Relaxed structures: GeSe2

Films of GeSe2 with (100) faces were cut to different thicknesses. Each has the bulk's composition, and bare surfaces. The in-plane lattice was held at the bulk's, and all atoms relaxed.

The (100) surface of GeSe2 (Fdd2), 12.8 Å film, relaxed in PBE (GPAW):
39
Lattice="8.5827 0 0 -4.2913 12.0725 0 0 0 25.7695" pbc="T T F"
Se 5.904 4.119 7.08
Ge 5.862 6.402 7.149
Se -0.885 7.837 7.321
Se 3.82 7.356 7.829
Se 4.336 9.661 7.763
Se -1.337 11.794 8.106
Ge -2.019 9.593 8.636
Se 2.619 3.181 9.035
Se 6.145 1.596 9.183
Ge 5.032 3.852 9.576
Ge 4.488 0.097 9.959
Se 1.536 10.185 10.275
Se -2.215 8.964 10.924
Se 0.698 6.48 10.953
Ge 2.328 2.688 11.321
Ge 0.106 8.742 11.535
Se -0.014 2.774 11.897
Se 3.357 0.617 12.006
Se 3.599 4.215 12.68
Ge 2.059 6.036 12.885
Se 3.599 7.858 13.089
Se 3.357 11.455 13.764
Se -0.014 9.299 13.873
Ge 0.106 3.33 14.234
Ge 2.328 9.385 14.449
Se 6.367 3.108 14.845
Se 0.698 5.592 14.816
Se 1.536 1.888 15.495
Ge -4.094 11.975 15.81
Ge 5.032 8.221 16.193
Se -2.437 10.476 16.586
Se 2.619 8.892 16.735
Ge 6.564 2.48 17.134
Se 7.245 0.279 17.664
Se 3.82 4.716 17.941
Se 4.336 2.411 18.007
Se -0.885 4.236 18.448
Ge 5.862 5.671 18.621
Se -2.678 7.953 18.689
